Relaxed structures from a DFT study of In on Hf's site in HfO2 (P21/c)

They can include metastable forms and reference structures, such as a clean host or a free molecule. Learned potentials proposed many of the starting structures, and made any amorphous part.

A periodic cell (Hf47InO96, charge -3), relaxed in r2SCAN:
144
Lattice="-4.249 10.3634 -5.2171 -4.249 -10.3634 -5.2171 -6.8419 0 10.4537" pbc="T T T"
In -7.525 0.126 -8.953
O -8.902 -1.538 -7.595
O -6.855 -4.325 -7.037
O -6.804 0.883 -6.786
Hf -10.242 -0.216 -6.735
Hf -8.048 -2.848 -6.294
Hf -8.052 2.338 -6.287
O -6.324 -1.758 -6.023
O -6.319 3.478 -6.007
O -4.628 -8.956 -5.561
O -4.482 -3.915 -5.341
O -4.445 1.262 -5.305
O -4.49 6.358 -5.334
O -9.612 1.221 -5.231
O -9.112 -1.27 -5.047
O -7.288 -3.484 -4.384
O -7.298 6.89 -4.416
O -7.334 1.771 -4.321
Hf -5.513 -7.622 -4.121
Hf -10.674 -2.372 -4.118
Hf -5.576 -2.38 -4.142
Hf -5.58 2.794 -4.134
Hf -5.591 7.995 -4.14
Hf -8.44 -4.999 -3.684
Hf -3.339 -4.964 -3.701
Hf -8.477 0.214 -3.665
Hf -3.354 0.22 -3.698
Hf -8.459 5.389 -3.699
Hf -3.348 5.383 -3.716
O -6.725 -6.084 -3.407
O -11.836 -0.871 -3.391
O -6.75 -0.867 -3.421
O -6.745 4.313 -3.414
O -4.927 6.415 -2.76
O -10.011 -3.862 -2.724
O -4.922 -3.852 -2.735
O -10.043 1.334 -2.67
O -4.946 1.314 -2.73
O -5.159 -8.877 -2.512
O -4.359 -6.483 -2.504
O -9.551 -1.347 -2.461
O -4.453 -1.345 -2.506
O -9.529 3.84 -2.493
O -4.439 3.807 -2.501
O -7.71 -4.349 -1.789
O -2.594 -4.287 -1.808
O -7.735 0.834 -1.76
O -12.832 0.859 -1.794
O -2.635 0.875 -1.836
O -7.713 6.046 -1.798
Hf -5.978 -5.436 -1.539
Hf -11.129 -0.23 -1.488
Hf -6.001 -0.225 -1.526
Hf -5.992 4.952 -1.536
Hf -8.885 -2.83 -1.085
Hf -3.794 -2.809 -1.091
Hf -8.899 2.36 -1.063
Hf -3.767 2.369 -1.079
Hf -8.879 7.559 -1.074
O -7.165 -6.925 -0.8
O -7.168 -1.755 -0.824
O -12.293 -1.741 -0.794
O -2.216 -1.63 -0.78
O -7.17 3.435 -0.818
O -2.112 3.507 -0.789
O -7.207 8.653 -0.756
O -10.433 -3.964 -0.121
O -5.359 -3.943 -0.119
O -10.462 1.243 -0.083
O -5.353 1.251 -0.123
O -10.453 6.444 -0.107
O -5.357 6.418 -0.113
O -9.963 -6.456 0.127
O -4.869 -6.444 0.118
O -9.957 -1.279 0.121
O -4.898 -1.257 0.118
O -9.933 3.938 0.113
O -4.87 3.918 0.116
O -8.142 -8.633 0.819
O -13.274 -3.458 0.817
O -8.153 -3.459 0.815
O -8.155 1.719 0.822
O -3.044 1.716 0.811
O -13.234 1.934 0.77
O -8.145 6.893 0.823
Hf -6.42 -7.57 1.1
Hf -11.512 -2.407 1.096
Hf -6.434 -2.38 1.084
Hf -11.539 2.822 1.075
Hf -6.435 2.791 1.079
Hf -9.315 -4.981 1.535
Hf -4.212 0.21 1.521
Hf -9.319 5.392 1.545
Hf -9.344 0.194 1.557
O -7.582 -6.032 1.783
O -7.581 -0.855 1.785
O -2.534 -0.873 1.809
O -7.591 4.306 1.797
O -12.668 4.384 1.795
O -12.432 -0.89 1.882
O -10.886 -3.867 2.506
O -5.765 -3.849 2.485
O -5.789 1.332 2.476
O -10.869 1.35 2.532
O -10.876 6.531 2.505
O -10.401 -6.516 2.731
O -5.296 -1.354 2.718
O -5.286 3.83 2.727
O -10.363 9.039 2.656
O -10.223 -1.358 2.778
O -10.386 3.862 2.751
O -8.559 -4.304 3.411
O -3.534 0.814 3.443
O -8.555 0.87 3.425
O -8.566 6.017 3.425
Hf -11.984 -5.415 3.718
Hf -6.836 -5.389 3.69
Hf -11.987 -0.223 3.736
Hf -6.848 -0.221 3.685
Hf -11.981 4.946 3.711
Hf -6.858 4.948 3.694
Hf -9.735 -2.811 4.145
Hf -9.752 2.367 4.147
Hf -4.631 2.359 4.133
Hf -9.783 7.556 4.129
Hf -9.748 -7.99 4.156
O -7.985 -6.872 4.354
O -8.004 -1.727 4.425
O -8.021 3.445 4.417
O -6.193 1.248 5.078
O -11.002 8.902 5.102
O -10.839 -6.403 5.336
O -5.707 -1.255 5.313
O -10.848 -1.261 5.356
O -10.82 3.886 5.353
O -9.001 -3.445 6.038
O -8.981 1.696 6.027
Hf -7.276 -2.367 6.308
Hf -7.278 2.794 6.312
Hf -5.064 0.207 6.733
O -8.48 -0.886 7.033
O -8.466 4.288 7.036
O -6.612 1.312 7.642
Hf -7.731 -0.222 8.906

A periodic cell (Hf23InO48, charge +1), relaxed in HSE06:
72
Lattice="5.9776 -5.1817 -5.2301 5.9776 5.1817 -5.2301 3.3847 0 10.4407" pbc="T T T"
O 8.553 0.948 -7.017
Hf 10.243 -0.195 -6.713
Hf 7.308 -2.775 -6.268
Hf 7.315 2.415 -6.289
O 9.031 -1.689 -5.994
O 10.882 1.314 -5.246
O 6.193 3.913 -5.165
O 11.333 -1.265 -5.094
O 6.234 -1.224 -5.088
O 8.028 1.795 -4.367
O 8.011 -3.385 -4.341
Hf 9.729 -2.379 -4.113
Hf 9.72 2.859 -4.056
Hf 11.913 0.143 -3.667
Hf 6.875 0.256 -3.684
O 8.609 -0.815 -3.399
O 10.404 1.345 -2.684
O 5.303 1.361 -2.699
O 5.462 -3.802 -2.636
O 5.779 -1.261 -2.484
O 10.907 -1.304 -2.473
O 5.801 3.851 -2.454
O 12.817 1.03 -1.993
O 2.505 0.908 -1.775
O 7.605 0.873 -1.782
Hf 14.457 -0.183 -1.561
Hf 4.195 -0.153 -1.497
Hf 9.315 -0.18 -1.502
Hf 6.328 -2.635 -1.073
Hf 6.45 2.392 -1.063
O 7.53 -4.348 -0.823
O 8.155 -1.731 -0.789
O 8.215 3.415 -0.782
O 3.043 -1.65 -0.703
O 4.877 1.267 -0.066
O 10.033 1.262 -0.084
O 10.487 -1.236 0.142
O 5.372 -1.252 0.165
O 7.441 -3.776 0.524
O 7.216 1.687 0.815
O 12.374 1.686 0.771
Hf 9.022 -2.321 1.093
Hf 8.91 2.799 1.112
In 0.876 0.151 1.445
Hf 6.022 0.243 1.566
Hf 11.172 0.251 1.563
O 7.693 -0.976 1.837
O 7.68 4.254 1.842
O 12.865 -0.85 1.866
O 2.64 -0.772 1.993
O 9.588 -3.812 2.475
O 9.587 1.343 2.519
O 4.439 1.348 2.557
O 10.064 -1.3 2.742
O 10.043 3.876 2.722
O 4.959 -1.324 2.782
O 6.801 0.916 3.403
Hf 8.49 -0.204 3.72
Hf 3.457 -0.249 3.818
Hf 5.618 -2.806 4.159
Hf 5.624 2.395 4.158
O 7.285 -1.65 4.487
O 7.252 3.573 4.467
O 9.076 -3.866 5.048
O 4.09 1.278 5.142
O 9.14 1.275 5.114
O 4.524 -1.248 5.372
O 6.372 1.729 6.035
Hf 8.08 -2.365 6.315
Hf 8.055 2.848 6.33
Hf 5.186 0.235 6.775
O 6.855 -0.897 7.093

A periodic cell (Hf23InO48, charge -1), relaxed in HSE06:
72
Lattice="5.9776 -5.1817 -5.2301 5.9776 5.1817 -5.2301 3.3847 0 10.4407" pbc="T T T"
O 8.462 0.858 -7.03
Hf 10.207 -0.208 -6.77
Hf 7.304 -2.817 -6.311
Hf 7.297 2.386 -6.314
O 9.029 -1.719 -6.053
O 10.854 1.243 -5.339
O 6.19 3.908 -5.156
O 11.336 -1.259 -5.115
O 6.221 -1.244 -5.116
O 8.04 -3.406 -4.448
O 8.035 1.734 -4.423
Hf 9.743 -2.379 -4.157
Hf 9.772 2.806 -4.147
Hf 6.868 0.217 -3.708
Hf 11.978 0.214 -3.71
O 8.6 -0.847 -3.428
O 5.26 -3.833 -2.7
O 5.298 1.314 -2.741
O 10.409 1.339 -2.732
O 5.804 -1.336 -2.505
O 10.896 -1.328 -2.501
O 5.748 3.797 -2.489
O 2.504 0.861 -1.815
O 7.608 0.87 -1.812
O 12.712 0.862 -1.817
O 7.64 -4.302 -1.736
Hf 4.223 -0.225 -1.537
Hf 9.33 -0.211 -1.533
Hf 14.447 -0.205 -1.541
Hf 6.443 -2.823 -1.098
Hf 6.431 2.373 -1.09
O 3.049 -1.731 -0.814
O 8.161 -1.714 -0.81
O 8.159 3.448 -0.812
O 4.871 1.251 -0.125
O 9.979 1.259 -0.122
O 5.356 -1.255 0.105
O 10.469 -1.252 0.107
O 7.163 -3.433 0.829
O 7.174 1.725 0.809
O 12.284 1.732 0.799
Hf 8.898 -2.373 1.077
Hf 8.894 2.808 1.075
In 0.914 0.175 1.534
Hf 6.002 0.211 1.523
Hf 11.117 0.22 1.518
O 2.697 -0.884 1.826
O 7.734 -0.856 1.795
O 12.83 -0.861 1.779
O 7.726 4.321 1.79
O 9.56 -3.854 2.464
O 4.448 1.341 2.491
O 9.544 1.342 2.489
O 4.97 -1.336 2.733
O 10.029 -1.335 2.715
O 10.039 3.849 2.702
O 6.75 0.873 3.413
Hf 3.353 -0.216 3.698
Hf 8.467 -0.217 3.692
Hf 5.58 -2.805 4.135
Hf 5.573 2.379 4.128
O 7.291 -1.716 4.411
O 7.28 3.467 4.402
O 9.069 -3.883 5.034
O 4.017 1.263 5.107
O 9.115 1.256 5.096
O 4.487 -1.254 5.332
O 6.321 1.722 6.019
Hf 8.06 -2.401 6.302
Hf 8.036 2.817 6.296
Hf 5.152 0.213 6.738
O 6.871 -0.88 7.017

A periodic cell (Hf23InO48, charge -2, net moment 1 μB), relaxed in HSE06:
72
Lattice="5.9776 -5.1817 -5.2301 5.9776 5.1817 -5.2301 3.3847 0 10.4407" pbc="T T T"
O 8.442 0.842 -7.025
Hf 10.211 -0.208 -6.778
Hf 7.305 -2.814 -6.306
Hf 7.284 2.387 -6.315
O 9.024 -1.707 -6.06
O 10.85 1.232 -5.314
O 6.162 3.869 -5.204
O 11.349 -1.257 -5.107
O 6.228 -1.243 -5.123
O 8.049 -3.367 -4.455
O 8.028 1.744 -4.418
Hf 9.749 -2.373 -4.17
Hf 9.779 2.796 -4.148
Hf 6.867 0.212 -3.714
Hf 11.974 0.214 -3.701
O 8.616 -0.829 -3.432
O 5.225 -3.806 -2.663
O 5.304 1.3 -2.749
O 10.403 1.341 -2.718
O 5.836 -1.326 -2.514
O 10.894 -1.326 -2.498
O 5.716 3.773 -2.479
O 2.506 0.855 -1.816
O 7.606 0.87 -1.807
O 12.704 0.851 -1.807
O 7.651 -4.301 -1.698
Hf 4.224 -0.236 -1.543
Hf 9.322 -0.211 -1.533
Hf 14.457 -0.212 -1.543
Hf 6.43 -2.831 -1.096
Hf 6.418 2.374 -1.094
O 3.044 -1.734 -0.813
O 8.156 -1.712 -0.808
O 8.159 3.441 -0.812
O 4.864 1.247 -0.123
O 9.977 1.257 -0.117
O 5.357 -1.256 0.103
O 10.463 -1.251 0.106
O 7.152 -3.421 0.847
O 7.167 1.731 0.816
O 12.278 1.744 0.809
Hf 8.898 -2.376 1.075
Hf 8.893 2.809 1.07
In 0.939 0.166 1.528
Hf 5.998 0.207 1.525
Hf 11.119 0.221 1.522
O 2.749 -0.892 1.844
O 7.739 -0.847 1.789
O 12.832 -0.849 1.76
O 7.731 4.327 1.787
O 9.566 -3.856 2.452
O 4.445 1.341 2.493
O 9.534 1.345 2.485
O 5.01 -1.341 2.734
O 10.026 -1.336 2.706
O 10.063 3.852 2.674
O 6.75 0.87 3.415
Hf 3.358 -0.217 3.699
Hf 8.468 -0.221 3.693
Hf 5.588 -2.805 4.14
Hf 5.57 2.381 4.132
O 7.288 -1.712 4.414
O 7.248 3.476 4.402
O 9.044 -3.862 5.002
O 9.109 1.236 5.097
O 4.019 1.266 5.112
O 4.486 -1.254 5.324
O 6.322 1.726 6.02
Hf 8.077 -2.414 6.309
Hf 8.038 2.815 6.293
Hf 5.158 0.209 6.738
O 6.885 -0.872 7.01

A periodic cell (Hf23InO48, charge -3), relaxed in HSE06:
72
Lattice="5.9776 -5.1817 -5.2301 5.9776 5.1817 -5.2301 3.3847 0 10.4407" pbc="T T T"
O 8.408 0.793 -7.015
Hf 10.22 -0.205 -6.776
Hf 7.325 -2.809 -6.306
Hf 7.289 2.377 -6.345
O 9.028 -1.67 -6.062
O 10.862 1.206 -5.264
O 11.372 -1.259 -5.088
O 6.236 -1.25 -5.123
O 8.07 -3.259 -4.465
O 8.015 1.78 -4.409
Hf 9.765 -2.348 -4.171
Hf 9.794 2.784 -4.148
Hf 6.872 0.208 -3.727
Hf 11.971 0.219 -3.686
O 8.643 -0.789 -3.438
O 5.301 1.244 -2.768
O 10.393 1.351 -2.699
O 5.035 -3.655 -2.499
O 5.872 -1.319 -2.522
O 10.891 -1.311 -2.49
O 5.562 3.626 -2.383
O 2.525 0.856 -1.827
O 7.608 0.858 -1.803
O 12.695 0.853 -1.812
O 7.66 -4.309 -1.557
Hf 4.24 -0.249 -1.557
Hf 14.458 -0.211 -1.568
Hf 9.325 -0.21 -1.525
Hf 6.423 -2.834 -1.081
Hf 6.415 2.334 -1.076
O 3.045 -1.737 -0.814
O 8.162 -1.716 -0.812
O 8.156 3.417 -0.826
O 4.863 1.233 -0.121
O 9.978 1.262 -0.113
O 5.363 -1.262 0.087
O 10.451 -1.247 0.115
O 7.171 1.724 0.835
O 12.279 1.74 0.813
O 7.135 -3.388 0.895
Hf 8.899 -2.381 1.077
Hf 8.898 2.805 1.059
In 0.963 0.127 1.484
Hf 5.992 0.196 1.541
Hf 11.121 0.216 1.521
O 7.756 -0.832 1.78
O 12.824 -0.844 1.753
O 7.734 4.325 1.777
O 2.899 -0.868 1.866
O 9.595 -3.88 2.407
O 9.529 1.347 2.479
O 4.456 1.356 2.497
O 10.087 3.848 2.62
O 5.111 -1.35 2.74
O 10.019 -1.349 2.708
O 6.767 0.893 3.411
Hf 3.347 -0.212 3.712
Hf 8.468 -0.231 3.7
Hf 5.6 -2.8 4.139
Hf 5.57 2.388 4.125
O 7.267 -1.671 4.437
O 7.163 3.549 4.416
O 8.966 -3.758 4.85
O 9.45 3.722 5.048
O 9.119 1.198 5.095
O 4.05 1.275 5.113
O 4.482 -1.25 5.303
O 6.349 1.715 6.007
Hf 8.099 -2.438 6.314
Hf 8.037 2.824 6.283
Hf 5.176 0.201 6.718
O 6.896 -0.897 7.014

A periodic cell (Hf23InO48, net moment 1 μB), relaxed in HSE06:
72
Lattice="5.9776 -5.1817 -5.2301 5.9776 5.1817 -5.2301 3.3847 0 10.4407" pbc="T T T"
O 8.453 0.859 -7.038
Hf 10.182 -0.207 -6.77
Hf 7.29 2.382 -6.309
O 9.026 -1.717 -6.016
O 10.857 1.25 -5.344
O 6.25 -1.284 -5.115
O 11.369 -1.238 -5.112
O 6.178 3.885 -5.144
O 8.109 -3.489 -4.459
O 8.046 1.704 -4.425
Hf 9.762 2.806 -4.151
Hf 9.884 -2.321 -4.145
Hf 6.863 0.204 -3.711
Hf 12.009 0.249 -3.706
O 8.566 -0.956 -3.42
O 5.252 -3.844 -2.71
O 5.301 1.294 -2.737
O 10.413 1.335 -2.738
O 5.795 -1.344 -2.511
O 10.92 -1.31 -2.512
O 5.721 3.776 -2.472
O 7.649 -4.262 -1.798
O 7.627 0.865 -1.834
O 12.734 0.885 -1.816
O 2.489 0.87 -1.739
Hf 4.221 -0.23 -1.527
Hf 9.338 -0.215 -1.535
Hf 14.451 -0.214 -1.526
Hf 6.435 -2.815 -1.106
Hf 6.451 2.356 -1.106
O 3.046 -1.743 -0.817
O 8.151 -1.696 -0.804
O 8.155 3.462 -0.823
O 4.86 1.267 -0.119
O 9.978 1.263 -0.129
O 5.353 -1.247 0.101
O 10.469 -1.244 0.091
O 7.178 -3.43 0.805
O 7.173 1.726 0.797
O 12.285 1.735 0.791
Hf 8.899 -2.363 1.057
Hf 8.892 2.816 1.077
Hf 6.001 0.207 1.525
Hf 11.117 0.23 1.509
In 0.849 0.095 1.57
O 2.689 -0.862 1.798
O 7.727 -0.857 1.799
O 12.82 -0.867 1.783
O 7.735 4.329 1.801
O 9.564 -3.836 2.466
O 9.541 1.35 2.485
O 4.46 1.363 2.49
O 4.958 -1.328 2.731
O 10.025 -1.318 2.695
O 10.041 3.858 2.712
O 6.75 0.874 3.415
Hf 3.351 -0.205 3.683
Hf 8.454 -0.205 3.689
Hf 5.577 -2.794 4.132
Hf 10.656 -2.764 4.059
Hf 5.574 2.376 4.137
O 7.298 -1.71 4.421
O 7.273 3.466 4.413
O 9.123 -3.88 5.051
O 9.112 1.232 5.106
O 4.008 1.261 5.101
O 4.484 -1.248 5.335
O 6.304 1.719 6.037
Hf 8.042 -2.394 6.308
Hf 8.021 2.799 6.308
Hf 5.135 0.2 6.744
O 6.858 -0.867 7.033

A periodic cell (Hf23InO48, charge +3), relaxed in HSE06:
72
Lattice="5.9776 -5.1817 -5.2301 5.9776 5.1817 -5.2301 3.3847 0 10.4407" pbc="T T T"
In 12.136 0.09 -9.065
O 8.459 0.832 -6.987
Hf 10.11 -0.308 -6.691
Hf 7.309 2.381 -6.306
O 8.975 -1.823 -5.924
O 10.83 1.238 -5.33
O 6.144 3.82 -5.22
O 6.243 -1.301 -5.124
O 11.365 -1.263 -5.13
O 8.019 1.831 -4.327
Hf 9.857 2.622 -4.224
O 8.192 -3.621 -4.111
Hf 9.922 -2.347 -4.083
Hf 6.906 0.184 -3.701
Hf 12.053 0.189 -3.74
O 8.648 -0.876 -3.45
O 5.316 1.291 -2.72
O 10.482 1.282 -2.739
O 5.229 -3.757 -2.612
O 5.798 -1.286 -2.53
O 10.965 -1.34 -2.517
O 5.723 3.771 -2.456
O 7.853 -4.229 -1.89
O 12.797 0.901 -1.905
O 7.647 0.846 -1.822
O 2.48 0.888 -1.764
Hf 4.209 -0.179 -1.502
Hf 9.36 -0.224 -1.549
Hf 6.395 -2.7 -1.111
Hf 6.49 2.344 -1.118
O 8.206 3.502 -0.934
O 8.167 -1.727 -0.848
O 3.002 -1.631 -0.654
O 4.904 1.25 -0.09
O 10.021 1.253 -0.147
O 5.397 -1.297 0.073
O 10.47 -1.268 0.094
O 7.244 -3.568 0.614
O 12.334 1.677 0.75
O 7.227 1.705 0.765
Hf 8.897 -2.387 1.032
Hf 8.949 2.749 1.05
Hf 6.048 0.218 1.503
Hf 11.145 0.199 1.499
O 7.763 4.264 1.749
O 7.685 -0.952 1.812
O 12.888 -0.873 1.805
O 2.155 0.483 2.013
O 9.547 -3.858 2.453
O 4.499 1.327 2.531
O 9.567 1.307 2.462
O 4.711 -1.347 2.598
O 10.042 -1.354 2.682
O 10.06 3.81 2.682
O 6.769 0.851 3.386
Hf 8.463 4.912 3.605
Hf 8.476 -0.217 3.673
Hf 3.549 -0.222 3.853
Hf 10.604 -2.78 4.034
Hf 5.619 -2.855 4.115
Hf 5.609 2.377 4.134
O 7.257 -1.671 4.436
O 7.268 3.458 4.406
O 9.076 -3.873 5
O 4.056 1.243 5.15
O 9.154 1.212 5.103
O 4.56 -1.278 5.328
O 6.328 1.673 6.02
Hf 8.007 -2.307 6.299
Hf 8.012 2.683 6.29
Hf 5.147 0.199 6.793
O 6.831 -0.9 7.105

A periodic cell (Hf23InO48, charge +2, net moment 1 μB), relaxed in HSE06:
72
Lattice="5.9776 -5.1817 -5.2301 5.9776 5.1817 -5.2301 3.3847 0 10.4407" pbc="T T T"
O 8.451 0.824 -7.03
Hf 10.141 -0.254 -6.729
Hf 7.28 2.357 -6.341
O 8.96 -1.837 -5.894
O 10.786 1.277 -5.315
O 6.127 3.808 -5.215
O 6.267 -1.304 -5.129
O 11.343 -1.231 -5.128
O 7.999 1.746 -4.418
Hf 9.925 -2.321 -4.091
Hf 9.697 2.81 -4.137
Hf 6.86 0.202 -3.721
Hf 12.002 0.244 -3.727
O 7.968 -3.276 -3.393
O 8.626 -0.859 -3.427
O 5.289 1.291 -2.734
O 10.439 1.347 -2.731
O 5.35 -3.907 -2.633
O 5.755 -1.319 -2.527
O 10.931 -1.308 -2.515
O 5.712 3.774 -2.484
O 7.985 -3.715 -2.144
O 7.642 0.911 -1.858
O 12.815 0.958 -1.922
O 2.453 0.873 -1.764
Hf 14.448 -0.247 -1.58
Hf 4.168 -0.194 -1.538
Hf 9.333 -0.189 -1.542
Hf 6.281 -2.713 -1.064
Hf 6.447 2.357 -1.119
O 3.02 -1.731 -0.798
O 8.068 -1.639 -0.806
O 8.117 3.587 -0.829
O 4.854 1.276 -0.112
O 10.019 1.27 -0.133
O 5.325 -1.256 0.102
O 10.427 -1.274 0.074
O 7.261 -3.63 0.544
O 7.212 1.696 0.74
O 12.38 1.629 0.756
Hf 8.876 -2.397 0.997
Hf 8.901 2.807 1.056
In 0.738 -0.02 1.454
Hf 6.046 0.219 1.496
Hf 11.12 0.203 1.492
O 7.672 -0.968 1.812
O 2.631 -0.765 1.831
O 7.694 4.252 1.827
O 12.774 -0.964 1.873
O 9.536 -3.853 2.421
O 4.527 1.343 2.478
O 9.552 1.321 2.458
O 4.938 -1.338 2.722
O 10.003 -1.332 2.656
O 10.03 3.838 2.677
O 6.785 0.885 3.376
Hf 3.492 -0.256 3.68
Hf 8.451 -0.219 3.68
Hf 10.61 -2.739 3.973
Hf 5.619 -2.829 4.133
Hf 5.592 2.374 4.124
O 7.317 -1.717 4.461
O 7.217 3.525 4.45
O 9.291 -3.915 5.086
O 4.013 1.235 5.059
O 9.106 1.203 5.092
O 4.513 -1.28 5.309
O 6.301 1.673 5.999
Hf 8.07 -2.396 6.315
Hf 7.989 2.751 6.295
Hf 5.135 0.179 6.731
O 6.835 -0.912 7.04

A periodic cell (Hf23InO48, charge +1), relaxed in DD-RSH-CAM:
72
Lattice="5.9776 -5.1817 -5.2301 5.9776 5.1817 -5.2301 3.3847 0 10.4407" pbc="T T T"
O 8.564 0.964 -7.037
Hf 10.24 -0.194 -6.715
Hf 7.312 -2.771 -6.271
Hf 7.32 2.418 -6.292
O 9.022 -1.67 -5.976
O 10.895 1.317 -5.249
O 6.181 3.905 -5.161
O 11.323 -1.262 -5.093
O 6.221 -1.229 -5.082
O 8.029 -3.401 -4.369
O 8.043 1.772 -4.387
Hf 9.729 -2.382 -4.115
Hf 9.719 2.855 -4.055
Hf 11.919 0.14 -3.667
Hf 6.881 0.251 -3.684
O 8.596 -0.84 -3.376
O 10.414 1.338 -2.687
O 5.315 1.355 -2.706
O 5.478 -3.803 -2.637
O 5.765 -1.26 -2.478
O 10.901 -1.298 -2.474
O 5.783 3.847 -2.45
O 12.819 1.035 -2.002
O 2.516 0.927 -1.798
O 7.617 0.891 -1.8
Hf 14.452 -0.18 -1.558
Hf 4.191 -0.15 -1.497
Hf 9.314 -0.177 -1.502
Hf 6.326 -2.629 -1.069
Hf 6.454 2.393 -1.065
O 7.544 -4.321 -0.812
O 8.142 -1.709 -0.764
O 8.205 3.429 -0.761
O 3.033 -1.633 -0.684
O 4.888 1.271 -0.073
O 10.044 1.266 -0.087
O 10.476 -1.24 0.145
O 5.361 -1.253 0.169
O 7.447 -3.781 0.511
O 7.221 1.675 0.801
O 12.383 1.671 0.753
Hf 9.018 -2.322 1.097
Hf 8.905 2.794 1.114
In 0.878 0.148 1.438
Hf 6.027 0.24 1.563
Hf 11.175 0.25 1.56
O 7.691 -0.979 1.853
O 12.854 -0.866 1.88
O 7.675 4.245 1.857
O 2.63 -0.79 2.013
O 9.597 -3.815 2.47
O 9.599 1.34 2.516
O 4.451 1.343 2.552
O 10.052 -1.297 2.744
O 10.03 3.881 2.726
O 4.945 -1.325 2.786
O 6.808 0.927 3.388
Hf 8.486 -0.202 3.721
Hf 3.453 -0.251 3.822
Hf 5.623 -2.806 4.158
Hf 5.626 2.398 4.154
O 7.278 -1.638 4.501
O 7.246 3.579 4.481
O 9.085 -3.86 5.043
O 4.101 1.281 5.136
O 9.155 1.275 5.11
O 4.511 -1.251 5.375
O 6.38 1.713 6.014
Hf 8.073 -2.368 6.315
Hf 8.05 2.843 6.331
Hf 5.186 0.233 6.771
O 6.844 -0.908 7.107

A periodic cell (Hf23InO48, charge -1), relaxed in DD-RSH-CAM:
72
Lattice="5.9776 -5.1817 -5.2301 5.9776 5.1817 -5.2301 3.3847 0 10.4407" pbc="T T T"
O 8.468 0.869 -7.043
Hf 10.204 -0.205 -6.773
Hf 7.309 -2.814 -6.31
Hf 7.3 2.389 -6.313
O 9.024 -1.708 -6.04
O 10.864 1.245 -5.342
O 6.183 3.907 -5.152
O 11.326 -1.26 -5.111
O 6.211 -1.246 -5.112
O 8.046 -3.418 -4.461
O 8.041 1.723 -4.436
Hf 9.739 -2.382 -4.158
Hf 9.767 2.804 -4.146
Hf 6.872 0.213 -3.707
Hf 11.982 0.211 -3.709
O 8.594 -0.858 -3.415
O 5.27 -3.835 -2.703
O 5.307 1.312 -2.745
O 10.419 1.337 -2.735
O 5.794 -1.335 -2.502
O 10.886 -1.326 -2.497
O 5.738 3.797 -2.485
O 7.645 -4.291 -1.751
O 2.511 0.871 -1.828
O 7.614 0.88 -1.824
O 12.718 0.872 -1.829
Hf 4.218 -0.223 -1.537
Hf 9.325 -0.208 -1.533
Hf 14.444 -0.202 -1.54
Hf 6.447 -2.821 -1.098
Hf 6.434 2.376 -1.089
O 3.043 -1.721 -0.802
O 8.155 -1.705 -0.798
O 8.152 3.457 -0.799
O 4.881 1.252 -0.129
O 9.988 1.261 -0.126
O 5.346 -1.257 0.109
O 10.459 -1.253 0.11
O 7.169 -3.443 0.816
O 7.181 1.715 0.796
O 12.29 1.722 0.786
Hf 8.894 -2.376 1.076
Hf 8.89 2.806 1.074
In 0.916 0.172 1.535
Hf 6.006 0.208 1.524
Hf 11.121 0.218 1.518
O 2.688 -0.895 1.837
O 7.728 -0.866 1.808
O 12.824 -0.871 1.79
O 7.72 4.311 1.803
O 9.57 -3.855 2.46
O 4.458 1.34 2.487
O 9.554 1.341 2.485
O 4.961 -1.334 2.736
O 10.02 -1.333 2.718
O 10.03 3.851 2.705
O 6.757 0.882 3.401
Hf 3.347 -0.214 3.695
Hf 8.463 -0.215 3.692
Hf 5.585 -2.801 4.135
Hf 5.578 2.382 4.129
O 7.285 -1.706 4.423
O 7.274 3.477 4.414
O 9.08 -3.88 5.031
O 4.027 1.264 5.103
O 9.125 1.257 5.093
O 4.477 -1.255 5.335
O 6.328 1.713 6.007
Hf 8.056 -2.405 6.301
Hf 8.033 2.816 6.296
Hf 5.156 0.21 6.739
O 6.865 -0.889 7.03

A periodic cell (Hf23InO48, charge -2, net moment 1 μB), relaxed in DD-RSH-CAM:
72
Lattice="5.9776 -5.1817 -5.2301 5.9776 5.1817 -5.2301 3.3847 0 10.4407" pbc="T T T"
O 8.447 0.853 -7.049
Hf 10.208 -0.204 -6.778
Hf 7.314 -2.807 -6.312
Hf 7.288 2.385 -6.324
O 9.009 -1.665 -6.031
O 10.87 1.228 -5.306
O 6.121 3.809 -5.257
O 6.215 -1.251 -5.112
O 11.342 -1.263 -5.097
O 8.073 -3.36 -4.486
O 8.041 1.728 -4.44
Hf 9.751 -2.361 -4.167
Hf 9.784 2.785 -4.147
Hf 6.87 0.209 -3.717
Hf 11.978 0.213 -3.698
O 8.603 -0.846 -3.407
O 5.313 1.283 -2.757
O 10.416 1.337 -2.721
O 5.185 -3.763 -2.618
O 5.824 -1.317 -2.505
O 10.881 -1.317 -2.488
O 5.66 3.733 -2.446
O 2.525 0.881 -1.842
O 7.623 0.891 -1.83
O 12.721 0.883 -1.838
O 7.674 -4.274 -1.704
Hf 4.223 -0.236 -1.543
Hf 9.32 -0.209 -1.526
Hf 14.451 -0.21 -1.545
Hf 6.436 -2.831 -1.095
Hf 6.421 2.362 -1.092
O 3.034 -1.717 -0.792
O 8.143 -1.69 -0.787
O 8.14 3.464 -0.791
O 4.879 1.248 -0.132
O 9.991 1.265 -0.123
O 5.344 -1.261 0.106
O 10.444 -1.253 0.117
O 7.171 -3.447 0.827
O 7.187 1.7 0.793
O 12.296 1.714 0.784
Hf 8.895 -2.378 1.077
Hf 8.89 2.807 1.07
In 0.985 0.158 1.521
Hf 6.003 0.205 1.528
Hf 11.12 0.22 1.521
O 7.724 -0.874 1.814
O 12.81 -0.875 1.788
O 7.712 4.295 1.815
O 2.772 -0.922 1.878
O 9.588 -3.867 2.43
O 4.462 1.341 2.483
O 9.543 1.343 2.479
O 5.022 -1.337 2.745
O 10.01 -1.334 2.717
O 10.047 3.855 2.671
O 6.771 0.906 3.387
Hf 3.359 -0.219 3.707
Hf 8.46 -0.223 3.699
Hf 5.595 -2.801 4.137
Hf 5.575 2.384 4.126
O 7.26 -1.668 4.447
O 7.204 3.529 4.434
O 9.024 -3.81 4.939
O 9.127 1.224 5.091
O 4.042 1.271 5.102
O 4.472 -1.258 5.328
O 6.345 1.695 5.989
Hf 8.074 -2.422 6.31
Hf 8.031 2.818 6.292
Hf 5.166 0.206 6.73
O 6.868 -0.904 7.041
